Relaxed structures: Ag2InGaO4

One point defect at a time was put into Ag2InGaO4: Ga vacancy; In-on-Ga antisite; Ga-on-Ag antisite (site 2 of 2). The perfect cell has 32 atoms. Its lattice was held, and the atoms relaxed.

A neutral Ga vacancy in Ag2InGaO4 (P2/m), 32-atom cell, relaxed in PBEsol (VASP):
{"group": "C2/m", "cell": {"a": 10.9, "b": 12.521, "c": 7.175, "beta": 120.05}, "sites": [["Ag", "2a", 0, 0, 0], ["Ag", "2b", 0, 0.5, 0], ["Ag", "4g", 0, 0.2515, 0], ["Ag", "8j", 0.245, 0.3643, 0.9902], ["Ga", "2d", 0, 0.5, 0.5], ["Ga", "4h", 0, 0.2526, 0.5], ["In", "8j", 0.2433, 0.124, 0.5023], ["O", "4i", 0.1004, 0.5, 0.3242], ["O", "4i", 0.1126, 0, 0.315], ["O", "8j", 0.0979, 0.2526, 0.327], ["O", "8j", 0.1289, 0.3799, 0.663], ["O", "8j", 0.146, 0.1519, 0.69]]}

A neutral In-on-Ga antisite in Ag2InGaO4 (P2/m), 32-atom cell, relaxed in PBEsol (VASP):
{"group": "C2/m", "cell": {"a": 10.9, "b": 12.521, "c": 7.175, "beta": 120.05}, "sites": [["Ag", "2a", 0, 0, 0], ["Ag", "2b", 0, 0.5, 0], ["Ag", "4g", 0, 0.2489, 0], ["Ag", "8j", 0.2464, 0.372, 0.9962], ["Ga", "2d", 0, 0.5, 0.5], ["Ga", "4h", 0, 0.2527, 0.5], ["In", "2c", 0, 0, 0.5], ["In", "8j", 0.2458, 0.3735, 0.4974], ["O", "4i", 0.0982, 0.5, 0.3293], ["O", "4i", 0.1119, 0, 0.3269], ["O", "8j", 0.0978, 0.2484, 0.33], ["O", "8j", 0.1271, 0.3763, 0.6651], ["O", "8j", 0.1365, 0.1347, 0.6726]]}

A neutral Ga-on-Ag antisite (site 2 of 2) in Ag2InGaO4 (P2/m), 32-atom cell, relaxed in PBEsol (VASP):
32
Lattice="3.615 0 6.1983 -5.4501 6.2606 0.0196 -5.4501 -6.2606 0.0196" pbc="T T T"
Ag -5.486 0.025 0.023
Ag -5.425 3.143 0.033
O -5.35 -3.126 2.05
O -8.282 1.599 2.034
O -8.3 -1.582 2.127
O -2.839 -1.538 2.06
O -5.338 0.019 2.091
O 0.125 0.017 2.058
O -2.855 1.58 2.085
O -5.336 3.147 2.087
Ga -3.648 -3.119 3.082
In -6.375 -1.561 3.127
In -0.925 -1.545 3.104
Ga -3.649 0.009 3.1
Ga 1.8 0.011 3.112
In -6.374 1.587 3.131
In -0.925 1.578 3.104
Ga -3.652 3.143 3.15
O -1.965 -3.111 4.146
O -4.449 -1.583 4.126
O 1.004 1.579 4.127
O 0.989 -1.537 4.151
O -7.41 0.018 4.166
O -1.971 0.016 4.152
O -4.467 1.6 4.222
O -1.95 3.134 4.182
Ag -1.879 -3.111 6.199
Ag -4.568 -1.63 6.225
Ag 0.882 -1.489 6.205
Ag -7.257 0.024 6.23
Ga -4.532 1.052 6.226
Ag 0.882 1.587 6.205
